Relaxed structures: Ta4NbW

Films of Ta4NbW were cut with (110) or (101) faces. Each has the bulk's composition, and bare surfaces. The in-plane lattice was held at the bulk's, and all atoms relaxed.

Ta4NbW (P4/mmm), relaxed in r2SCAN+SOC:
{"group": "P4/mmm", "cell": {"a": 3.269, "c": 9.887}, "sites": [["Nb", "1a", 0, 0, 0], ["Ta", "2g", 0, 0, 0.3412], ["Ta", "2h", 0.5, 0.5, 0.1658], ["W", "1d", 0.5, 0.5, 0.5]]}

The (110) surface of Ta4NbW (P4/mmm), 9.2 Å film, relaxed in r2SCAN:
24
Lattice="9.8845 0 0 0 4.624 0 0 0 19.8972" pbc="T T F"
Nb 0 2.312 6.516
Ta 1.642 0 6.601
W 4.942 0 6.604
Ta 8.243 0 6.601
Ta 3.401 2.312 6.613
Ta 6.484 2.312 6.613
Nb 0 0 8.786
Ta 3.353 0 8.792
Ta 6.532 0 8.792
Ta 1.631 2.312 8.774
W 4.942 2.312 8.802
Ta 8.254 2.312 8.774
Ta 1.631 0 11.123
W 4.942 0 11.095
Ta 8.254 0 11.123
Nb 0 2.312 11.111
Ta 3.353 2.312 11.105
Ta 6.532 2.312 11.105
Ta 3.401 0 13.285
Ta 6.484 0 13.285
Ta 1.642 2.312 13.296
W 4.942 2.312 13.293
Ta 8.243 2.312 13.296
Nb 0 0 13.381

The (110) surface of Ta4NbW (P4/mmm), 9.2 Å film, relaxed in PBEsol:
24
Lattice="9.8023 0 0 0 4.5932 0 0 0 19.8972" pbc="T T F"
Nb 0 2.297 6.54
Ta 1.629 0 6.613
W 4.901 0 6.633
Ta 8.174 0 6.613
Ta 3.363 2.297 6.617
Ta 6.439 2.297 6.617
Nb 0 0 8.792
Ta 3.316 0 8.802
Ta 6.486 0 8.802
Ta 1.615 2.297 8.78
W 4.901 2.297 8.808
Ta 8.187 2.297 8.78
Ta 1.615 0 11.117
W 4.901 0 11.089
Ta 8.187 0 11.117
Nb 0 2.297 11.105
Ta 3.316 2.297 11.095
Ta 6.486 2.297 11.095
Ta 3.363 0 13.28
Ta 6.439 0 13.28
Ta 1.629 2.297 13.284
W 4.901 2.297 13.264
Ta 8.174 2.297 13.284
Nb 0 0 13.357

The (110) surface of Ta4NbW (P4/mmm), 9.2 Å film, relaxed in r2SCAN+SOC:
24
Lattice="9.8874 0 0 0 4.623 0 0 0 19.8972" pbc="T T F"
Nb 0 2.311 6.508
Ta 1.643 0 6.601
W 4.944 0 6.602
Ta 8.245 0 6.601
Ta 3.402 2.311 6.609
Ta 6.485 2.311 6.609
Nb 0 0 8.787
Ta 3.355 0 8.793
Ta 6.532 0 8.793
Ta 1.63 2.311 8.773
W 4.944 2.311 8.803
Ta 8.258 2.311 8.773
Ta 1.63 0 11.124
W 4.944 0 11.094
Ta 8.258 0 11.124
Nb 0 2.311 11.11
Ta 3.355 2.311 11.104
Ta 6.532 2.311 11.104
Ta 3.402 0 13.288
Ta 6.485 0 13.288
Ta 1.643 2.311 13.296
W 4.944 2.311 13.295
Ta 8.245 2.311 13.296
Nb 0 0 13.389

The (101) surface of Ta4NbW (P4/mmm), 9.3 Å film, relaxed in r2SCAN:
18
Lattice="10.4112 0 0 0 3.2697 0 0 0 21.2723" pbc="T T F"
Ta 6.087 0 6.704
Ta 1.137 1.635 6.662
Nb 9.47 0 7.423
W 4.231 1.635 7.579
Ta 2.144 0 8.571
Ta 7.269 1.635 8.561
Ta 10.401 1.635 9.515
Ta 5.154 0 9.632
Nb 8.344 0 10.636
W 3.138 1.635 10.636
Ta 1.122 0 11.641
Ta 6.287 1.635 11.757
Ta 4.132 0 12.701
Ta 9.419 1.635 12.711
W 2.045 1.635 13.693
Nb 7.217 0 13.849
Ta 0.19 0 14.568
Ta 5.139 1.635 14.61

The (101) surface of Ta4NbW (P4/mmm), 9.3 Å film, relaxed in PBEsol:
18
Lattice="10.3264 0 0 0 3.2479 0 0 0 21.2723" pbc="T T F"
Ta 6.045 0 6.721
Ta 1.124 1.624 6.687
Nb 9.394 0 7.464
W 4.192 1.624 7.601
Ta 2.122 0 8.59
Ta 7.22 1.624 8.566
Ta 10.321 1.624 9.534
Ta 5.122 0 9.628
Nb 8.276 0 10.636
W 3.113 1.624 10.636
Ta 1.103 0 11.644
Ta 6.231 1.624 11.738
Ta 4.103 0 12.682
Ta 9.332 1.624 12.706
W 2.034 1.624 13.671
Nb 7.157 0 13.808
Ta 0.181 0 14.551
Ta 5.101 1.624 14.585

The (101) surface of Ta4NbW (P4/mmm), 9.3 Å film, relaxed in r2SCAN+SOC:
18
Lattice="10.4138 0 0 0 3.2689 0 0 0 21.2723" pbc="T T F"
Ta 6.096 0 6.707
Ta 1.14 1.634 6.666
Nb 9.466 0 7.422
W 4.226 1.634 7.581
Ta 2.145 0 8.578
Ta 7.274 1.634 8.565
Ta 10.403 1.634 9.515
Ta 5.155 0 9.628
Nb 8.346 0 10.636
W 3.139 1.634 10.636
Ta 1.122 0 11.644
Ta 6.289 1.634 11.757
Ta 4.133 0 12.695
Ta 9.418 1.634 12.707
W 2.052 1.634 13.692
Nb 7.226 0 13.85
Ta 0.182 0 14.565
Ta 5.137 1.634 14.607
